Relaxed structures: Y2GeSiO7

The Si and Ge atoms of Y2GeSiO7 were arranged in different patterns on the sites that they share. All patterns used one cell of 22 atoms with 4 of these sites, and the atoms and the lattice relaxed.

Y2GeSiO7 (C2/m), C2/m order with 0% unlike pairs, relaxed in PBEsol (Quantum ESPRESSO):
{"group": "C2/m", "cell": {"a": 10.68, "b": 9.035, "c": 6.917, "beta": 117.46}, "sites": [["Ge", "4i", 0.0439, 0, 0.2786], ["O", "2a", 0, 0, 0], ["O", "2d", 0, 0.5, 0.5], ["O", "4i", 0.1027, 0.5, 0.222], ["O", "4i", 0.118, 0, 0.7156], ["O", "8j", 0.1408, 0.3509, 0.8721], ["O", "8j", 0.142, 0.1611, 0.388], ["Si", "4i", 0.0453, 0.5, 0.761], ["Y", "8j", 0.2421, 0.3059, 0.2419]]}
